Computed properties of CrRhPtPd (P4mm)

The starting structure is a calculated one from the Alexandria database (agm005196530).

Our DFT code relaxed the cell in r2SCAN, with our DFT code's soft PAW datasets, plane waves to 500 eV, Gaussian smearing of 0.1 eV. That geometry also served for the hybrid HSE06 (our DFT code). A copy was also relaxed with PBEsol (our DFT code) and the machine-learned potential MACE-MPA-0.

Computing times, on virtual CPUs of a shared AMD EPYC server
Method | k-points | One run
r2SCAN (our DFT code) | 11×11×11 | 3.9 min on 2 CPUs
r2SCAN (VASP) | 11×11×11 | not given
PBEsol (our DFT code) | 11×11×11 | 2.8 min on 2 CPUs
r2SCAN (our DFT code, second run) | 11×11×11 | 3.4 min on 2 CPUs
HSE06 (our DFT code) | 9×9×9 | 5 min on 16 CPUs
MACE-MPA-0 | n/a | under 1 s on 1 CPU
PBEsol+DMFT (w2dynamics) | 18×18×6 | not given
One run is the wall time to compute the 8-atom cell from scratch, at fixed geometry with those k-points, plus any analysis of its bands, orbitals and charges, which differs between methods. DMFT's k-points and times are for primitive cells, which can have fewer atoms, and one run covers its bands and all the iterations of its loop.

r2SCAN tends to overstate a metal's moments. HSE06 tends to make a metal's bands too wide and its moments too large, so a GGA is often nearer to measurement. The density of states is a broadened average over interpolated bands, and can be 20% or more from the value at the Fermi level itself. Bulk CrRhPtPd was computed with one antiparallel order, which can lower its symmetry. At its relaxed geometry under PBEsol, the parallel order ends about 40 meV per magnetic atom higher, and no other order was tried. That test may not hold for r2SCAN, which finds much larger moments.

The crystal is tetragonal, P4mm (No. 99), with a = 2.714 Å, c = 7.735 Å. Its sites are Cr 1a (0, 0, 0.996); Rh 1b (1/2, 1/2, 0.226); Pd 1a (0, 0, 0.486); Pt 1b (1/2, 1/2, 0.756).

At 0 K, MACE-MPA-0 finds no imaginary vibration in a supercell of 32 atoms.

Formation energy (eV/atom): r2SCAN gives −0.220, PBEsol gives −0.158, MACE-MPA-0 gives −0.149
Volume per atom (Å³): r2SCAN gives 14.24, PBEsol gives 13.66, MACE-MPA-0 gives 14.36
Bulk modulus (GPa): MACE-MPA-0 gives 212
Density of states within 0.4 eV of E_F (states/eV per atom): r2SCAN gives 0.82, HSE06 gives 0.54, PBEsol gives 0.99

It has no band gap in r2SCAN. It has none in HSE06 either. Dynamical mean-field theory (PBEsol+DMFT in w2dynamics; U = 4.5 eV and J = 0.7 eV on Cr d; U = 5.1 eV and J = 0.7 eV on Pd d; U = 4.5 eV and J = 0.67 eV on Rh d) describes the paramagnet at 600 K. Such results depend on U and J. The paramagnet is a metal whose quasiparticles are damped, so its mass enhancement is rough. It has a mass enhancement of 1.8 and unscreened d moments of up to 1.4 μB.